Relaxed structures: La2Rh2Au

Films of La2Rh2Au with (100) faces were cut to different thicknesses. Each has the bulk's composition, and bare surfaces. Indices refer to the conventional cell of the ordered crystal (P4/mbm). The in-plane lattice was held at the bulk's, and all atoms relaxed.

La2Rh2Au (P4/mbm), relaxed in PBEsol:
{"group": "P4/mbm", "cell": {"a": 7.394, "c": 3.923}, "sites": [["Au", "2b", 0, 0, 0.5], ["La", "4g", 0.1764, 0.6764, 0], ["Rh", "4h", 0.1327, 0.3673, 0.5]]}

La2Rh2Au (P4/mbm), relaxed in r2SCAN+D3(BJ):
{"group": "P4/mbm", "cell": {"a": 7.464, "c": 3.918}, "sites": [["Au", "2b", 0, 0, 0.5], ["La", "4g", 0.1767, 0.6767, 0], ["Rh", "4h", 0.1327, 0.3673, 0.5]]}

The (100) surface of La2Rh2Au (P4/mbm), 3.7 Å film, relaxed in r2SCAN:
5
Lattice="7.5095 0 0 0 3.9468 0 0 0 15.6082" pbc="T T F"
La 5.977 0 6.715
Rh 1.164 1.973 7.21
Au 3.755 1.973 7.804
Rh 6.345 1.973 8.398
La 1.533 0 8.893

The (100) surface of La2Rh2Au (P4/mbm), 3.7 Å film, relaxed in PBEsol:
5
Lattice="7.3943 0 0 0 3.9228 0 0 0 15.6082" pbc="T T F"
La 5.892 0 6.733
Rh 1.133 1.961 7.171
Au 3.697 1.961 7.804
Rh 6.261 1.961 8.437
La 1.502 0 8.875

The (100) surface of La2Rh2Au (P4/mbm), 3.7 Å film, relaxed in r2SCAN+D3(BJ):
5
Lattice="7.4646 0 0 0 3.918 0 0 0 15.6082" pbc="T T F"
La 5.957 0 6.709
Rh 1.154 1.959 7.184
Au 3.732 1.959 7.804
Rh 6.311 1.959 8.424
La 1.508 0 8.899

The (100) surface of La2Rh2Au (P4/mbm), 7.4 Å film, relaxed in r2SCAN:
10
Lattice="7.5095 0 0 0 3.9468 0 0 0 19.3054" pbc="T T F"
La 6.368 0 6.497
Rh 1.009 1.973 7.047
Au 3.669 1.973 7.803
Rh 6.256 1.973 8.442
La 1.472 0 9.018
La 5.226 0 10.288
Rh 2.502 1.973 10.863
Au 7.424 1.973 11.502
Rh 4.764 1.973 12.258
La 2.613 0 12.808

The (100) surface of La2Rh2Au (P4/mbm), 7.4 Å film, relaxed in PBEsol:
10
Lattice="7.3943 0 0 0 3.9228 0 0 0 19.3054" pbc="T T F"
La 6.227 0 6.565
Rh 0.986 1.961 7.047
Au 3.628 1.961 7.856
Rh 6.2 1.961 8.54
La 1.445 0 8.995
La 5.142 0 10.31
Rh 2.503 1.961 10.765
Au 7.325 1.961 11.449
Rh 4.683 1.961 12.259
La 2.53 0 12.74

The (100) surface of La2Rh2Au (P4/mbm), 7.4 Å film, relaxed in r2SCAN+D3(BJ):
10
Lattice="7.4646 0 0 0 3.918 0 0 0 19.3054" pbc="T T F"
La 6.312 0 6.502
Rh 0.999 1.959 7.024
Au 3.657 1.959 7.795
Rh 6.235 1.959 8.481
La 1.459 0 9.005
La 5.191 0 10.3
Rh 2.503 1.959 10.824
Au 7.389 1.959 11.511
Rh 4.731 1.959 12.281
La 2.579 0 12.804

The (100) surface of La2Rh2Au (P4/mbm), 11.1 Å film, relaxed in r2SCAN:
15
Lattice="7.5095 0 0 0 3.9468 0 0 0 23.0025" pbc="T T F"
Rh 0.147 1.973 6.278
La 5.964 0 6.401
Au 4.102 1.973 8.113
La 1.592 0 8.585
Rh 7.055 1.973 8.854
La 5.334 0 10.335
Rh 2.644 1.973 10.634
Au 0 1.973 11.501
Rh 4.866 1.973 12.368
La 2.175 0 12.667
Rh 0.454 1.973 14.149
La 5.918 0 14.418
Au 3.408 1.973 14.89
La 1.546 0 16.602
Rh 7.362 1.973 16.724

The (100) surface of La2Rh2Au (P4/mbm), 11.1 Å film, relaxed in PBEsol:
15
Lattice="7.3943 0 0 0 3.9228 0 0 0 23.0025" pbc="T T F"
Rh 0.233 1.961 6.387
La 5.914 0 6.48
Au 4.048 1.961 8.125
La 1.578 0 8.624
Rh 6.874 1.961 8.897
La 5.227 0 10.34
Rh 2.615 1.961 10.61
Au 0 1.961 11.501
Rh 4.78 1.961 12.392
La 2.167 0 12.662
Rh 0.52 1.961 14.106
La 5.816 0 14.379
Au 3.347 1.961 14.878
La 1.48 0 16.523
Rh 7.162 1.961 16.616

The (100) surface of La2Rh2Au (P4/mbm), 11.1 Å film, relaxed in r2SCAN+D3(BJ):
15
Lattice="7.4646 0 0 0 3.918 0 0 0 23.0025" pbc="T T F"
Rh 0.195 1.959 6.311
La 5.941 0 6.406
Au 4.065 1.959 8.094
La 1.576 0 8.595
Rh 6.968 1.959 8.868
La 5.279 0 10.332
Rh 2.629 1.959 10.618
Au 0 1.959 11.501
Rh 4.835 1.959 12.384
La 2.186 0 12.67
Rh 0.496 1.959 14.134
La 5.889 0 14.407
Au 3.399 1.959 14.908
La 1.523 0 16.596
Rh 7.27 1.959 16.691
